Relaxed structures: SrZrPd4Ga4

In SrZrPd4Ga4, every Ga atom was replaced by Al or Si. Each began in the structure of SrZrPd4Ga4, and the atoms and the lattice relaxed within its symmetry.

SrZrPd4Al4 (P4mm), held on the lattice of SrZrPd4Ga4, relaxed in PBE (VASP):
{"group": "P4mm", "cell": {"a": 4.184, "c": 10.795}, "sites": [["Al", "1a", 0, 0, 0.8797], ["Al", "1b", 0.5, 0.5, 0.1385], ["Al", "2c", 0, 0.5, 0.4828], ["Pd", "1a", 0, 0, 0.6249], ["Pd", "1b", 0.5, 0.5, 0.358], ["Pd", "2c", 0, 0.5, 0.0112], ["Sr", "1b", 0.5, 0.5, 0.7467], ["Zr", "1a", 0, 0, 0.2641]]}
